Relaxed structures: Ir4NiSi2

Biaxial strain was applied to Ir4NiSi2 in the (0001) plane. Positive strain is tensile. Indices refer to the conventional cell of the ordered crystal (R-3m). The atoms and the rest of the lattice relaxed, so that the only stress is the imposed one.

Ir4NiSi2 (R-3m), relaxed in r2SCAN:
{"group": "R-3m", "cell": {"a": 4.054, "c": 19.971}, "sites": [["Ir", "6c", 0, 0, 0.125], ["Ir", "6c", 0, 0, 0.3745], ["Ni", "3a", 0, 0, 0], ["Si", "6c", 0, 0, 0.2459]]}

Ir4NiSi2 (R-3m), relaxed in PBEsol:
{"group": "R-3m", "cell": {"a": 4.046, "c": 19.918}, "sites": [["Ir", "6c", 0, 0, 0.125], ["Ir", "6c", 0, 0, 0.3746], ["Ni", "3a", 0, 0, 0], ["Si", "6c", 0, 0, 0.2461]]}

Ir4NiSi2 (R-3m), relaxed in HSE06:
{"group": "R-3m", "cell": {"a": 4.039, "c": 19.916}, "sites": [["Ir", "6c", 0, 0, 0.1252], ["Ir", "6c", 0, 0, 0.3746], ["Ni", "3a", 0, 0, 0], ["Si", "6c", 0, 0, 0.2456]]}

Ir4NiSi2 (R-3m), +1.5% biaxial strain in the (0001) plane, relaxed in r2SCAN:
{"group": "R-3m", "cell": {"a": 4.115, "c": 19.737}, "sites": [["Ir", "6c", 0, 0, 0.125], ["Ir", "6c", 0, 0, 0.3742], ["Ni", "3a", 0, 0, 0], ["Si", "6c", 0, 0, 0.2465]]}

Ir4NiSi2 (R-3m), +1.5% biaxial strain in the (0001) plane, relaxed in PBEsol:
{"group": "R-3m", "cell": {"a": 4.107, "c": 19.687}, "sites": [["Ir", "6c", 0, 0, 0.125], ["Ir", "6c", 0, 0, 0.3744], ["Ni", "3a", 0, 0, 0], ["Si", "6c", 0, 0, 0.2467]]}

Ir4NiSi2 (R-3m), +3% biaxial strain in the (0001) plane, relaxed in r2SCAN:
{"group": "R-3m", "cell": {"a": 4.176, "c": 19.531}, "sites": [["Ir", "6c", 0, 0, 0.125], ["Ir", "6c", 0, 0, 0.3741], ["Ni", "3a", 0, 0, 0], ["Si", "6c", 0, 0, 0.2471]]}

Ir4NiSi2 (R-3m), +3% biaxial strain in the (0001) plane, relaxed in PBEsol:
{"group": "R-3m", "cell": {"a": 4.167, "c": 19.484}, "sites": [["Ir", "6c", 0, 0, 0.125], ["Ir", "6c", 0, 0, 0.3743], ["Ni", "3a", 0, 0, 0], ["Si", "6c", 0, 0, 0.2473]]}

Ir4NiSi2 (R-3m), +4.5% biaxial strain in the (0001) plane, relaxed in r2SCAN:
{"group": "R-3m", "cell": {"a": 4.237, "c": 19.347}, "sites": [["Ir", "6c", 0, 0, 0.1252], ["Ir", "6c", 0, 0, 0.374], ["Ni", "3a", 0, 0, 0], ["Si", "6c", 0, 0, 0.2476]]}

Ir4NiSi2 (R-3m), +4.5% biaxial strain in the (0001) plane, relaxed in PBEsol:
{"group": "R-3m", "cell": {"a": 4.228, "c": 19.3}, "sites": [["Ir", "6c", 0, 0, 0.1252], ["Ir", "6c", 0, 0, 0.3743], ["Ni", "3a", 0, 0, 0], ["Si", "6c", 0, 0, 0.2478]]}

Ir4NiSi2 (R-3m), +4.5% biaxial strain in the (0001) plane, relaxed in HSE06:
{"group": "R-3m", "cell": {"a": 4.221, "c": 19.262}, "sites": [["Ir", "6c", 0, 0, 0.1254], ["Ir", "6c", 0, 0, 0.3746], ["Ni", "3a", 0, 0, 0], ["Si", "6c", 0, 0, 0.2478]]}

Ir4NiSi2 (R-3m), +4.5% biaxial strain in the (0001) plane, other dimensions held, relaxed in r2SCAN:
{"group": "R-3m", "cell": {"a": 4.237, "c": 19.974}, "sites": [["Ir", "6c", 0, 0, 0.1244], ["Ir", "6c", 0, 0, 0.3721], ["Ni", "3a", 0, 0, 0], ["Si", "6c", 0, 0, 0.246]]}

Ir4NiSi2 (R-3m), +4.5% biaxial strain in the (0001) plane, other dimensions held, relaxed in PBEsol:
{"group": "R-3m", "cell": {"a": 4.228, "c": 19.919}, "sites": [["Ir", "6c", 0, 0, 0.1243], ["Ir", "6c", 0, 0, 0.3721], ["Ni", "3a", 0, 0, 0], ["Si", "6c", 0, 0, 0.2461]]}
